Crystal record: CuAg2TaSe4 (P-42m)

This crystal was derived from Cu3TaTe4 (P-43m) by replacing Te by Se, then replacing 66.7% of the Cu by Ag in an ordered pattern.

Structure relaxed by PBEsol in the program Quantum ESPRESSO. Relaxed separately: the machine-learned potential PET-OMat-S.

Computing times, on virtual CPUs of a shared server
Method | k-points | One run
PBEsol (Quantum ESPRESSO) | 5×5×5 | 2.4 min on 4 CPUs
PET-OMat-S | n/a | under 1 s on 1 CPU
One run is the wall time to compute the 8-atom cell from scratch, at fixed geometry with those k-points, plus any analysis of its bands, orbitals and charges, which differs between methods.

The crystal is tetragonal (P-42m). Its primitive cell in extended XYZ format, in Å:
8
Lattice="6.046 0 0 0 6.046 0 0 0 5.6833" pbc="T T T"
Ag 0 3.023 0
Ag 3.023 0 0
Cu 0 0 2.842
Se 1.393 4.653 4.204
Se 1.393 1.393 1.479
Se 4.653 1.393 4.204
Se 4.653 4.653 1.479
Ta 0 0 0

At 0 K, PET-OMat-S finds no imaginary vibration in a supercell of 64 atoms.

Property | PBEsol | PET-OMat-S
Band gap (eV) | 1.46 | n/a
Formation energy (eV/atom) | −0.415 | −0.479
Volume per atom (Å³) | 25.97 | 28.03
Bulk modulus (GPa) | n/a | 26

In PBEsol the gap is indirect; the conduction edge is mainly Ag s and Se s.